Relaxed structures: TiTaNbAl9

Shear strain was applied to TiTaNbAl9 between [001] and [010]. The strain is the decrease of the right angle between them, in hundredths of a radian. Indices refer to the conventional cell of the ordered crystal (Fmm2). Only the atoms relaxed in the strained cells.

TiTaNbAl9 (Fmm2), +1.5% shear strain between [001] and [010], relaxed in r2SCAN (VASP):
{"group": "Cm", "cell": {"a": 8.556, "b": 5.413, "c": 9.117, "beta": 117.12}, "sites": [["Al", "2a", 0.1681, 0, 0.3366], ["Al", "2a", 0.3331, 0.5, 0.6661], ["Al", "2a", 0.4988, 0, 0.9972], ["Al", "4b", 0.1668, 0.2495, 0.8331], ["Al", "4b", 0.3332, 0.2503, 0.1665], ["Al", "4b", 0.5, 0.2495, 0.5004], ["Nb", "2a", 0.1659, 0.5, 0.3323], ["Ta", "2a", 0.0007, 0, 0.001], ["Ti", "2a", 0.3333, 0, 0.6667]]}

TiTaNbAl9 (Fmm2), +1.5% shear strain between [001] and [010], relaxed in PBE (VASP):
{"group": "Cm", "cell": {"a": 8.618, "b": 5.445, "c": 9.172, "beta": 117.16}, "sites": [["Al", "2a", 0.1682, 0, 0.3369], ["Al", "2a", 0.333, 0.5, 0.666], ["Al", "2a", 0.4987, 0, 0.9971], ["Al", "4b", 0, 0.2505, 0.5005], ["Al", "4b", 0.1667, 0.2494, 0.833], ["Al", "4b", 0.3333, 0.2503, 0.1666], ["Nb", "2a", 0.1659, 0.5, 0.3322], ["Ta", "2a", 0.0008, 0, 0.0011], ["Ti", "2a", 0.3333, 0, 0.6666]]}

TiTaNbAl9 (Fmm2), +3% shear strain between [001] and [010], relaxed in r2SCAN (VASP):
{"group": "Cm", "cell": {"a": 8.556, "b": 5.413, "c": 9.06, "beta": 116.44}, "sites": [["Al", "2a", 0.168, 0, 0.3366], ["Al", "2a", 0.3331, 0.5, 0.6661], ["Al", "2a", 0.4989, 0, 0.9973], ["Al", "4b", 0.167, 0.249, 0.8331], ["Al", "4b", 0.3332, 0.2506, 0.1665], ["Al", "4b", 0.4998, 0.249, 0.5004], ["Nb", "2a", 0.1658, 0.5, 0.3323], ["Ta", "2a", 0.0009, 0, 0.001], ["Ti", "2a", 0.3333, 0, 0.6667]]}

TiTaNbAl9 (Fmm2), +3% shear strain between [001] and [010], relaxed in PBE (VASP):
{"group": "Cm", "cell": {"a": 8.619, "b": 5.445, "c": 9.116, "beta": 116.48}, "sites": [["Al", "2a", 0.168, 0, 0.3369], ["Al", "2a", 0.333, 0.5, 0.666], ["Al", "2a", 0.4989, 0, 0.9971], ["Al", "4b", 0.167, 0.2489, 0.8329], ["Al", "4b", 0.3333, 0.2506, 0.1666], ["Al", "4b", 0.4998, 0.2489, 0.5005], ["Nb", "2a", 0.1657, 0.5, 0.3322], ["Ta", "2a", 0.001, 0, 0.0011], ["Ti", "2a", 0.3332, 0, 0.6666]]}

TiTaNbAl9 (Fmm2), +4.5% shear strain between [001] and [010], relaxed in r2SCAN (VASP):
{"group": "Cm", "cell": {"a": 8.558, "b": 5.413, "c": 9.004, "beta": 115.76}, "sites": [["Al", "2a", 0.1678, 0, 0.3365], ["Al", "2a", 0.3331, 0.5, 0.6661], ["Al", "2a", 0.4991, 0, 0.9973], ["Al", "4b", 0.1672, 0.2485, 0.8331], ["Al", "4b", 0.3332, 0.2508, 0.1665], ["Al", "4b", 0.4996, 0.2485, 0.5004], ["Nb", "2a", 0.1656, 0.5, 0.3322], ["Ta", "2a", 0.0011, 0, 0.001], ["Ti", "2a", 0.3333, 0, 0.6667]]}

TiTaNbAl9 (Fmm2), +4.5% shear strain between [001] and [010], relaxed in PBE (VASP):
{"group": "Cm", "cell": {"a": 8.62, "b": 5.445, "c": 9.059, "beta": 115.8}, "sites": [["Al", "2a", 0.1678, 0, 0.3368], ["Al", "2a", 0.333, 0.5, 0.666], ["Al", "2a", 0.4991, 0, 0.9971], ["Al", "4b", 0.1672, 0.2484, 0.8329], ["Al", "4b", 0.3333, 0.2509, 0.1666], ["Al", "4b", 0.4996, 0.2484, 0.5005], ["Nb", "2a", 0.1655, 0.5, 0.3322], ["Ta", "2a", 0.0012, 0, 0.0011], ["Ti", "2a", 0.3332, 0, 0.6666]]}
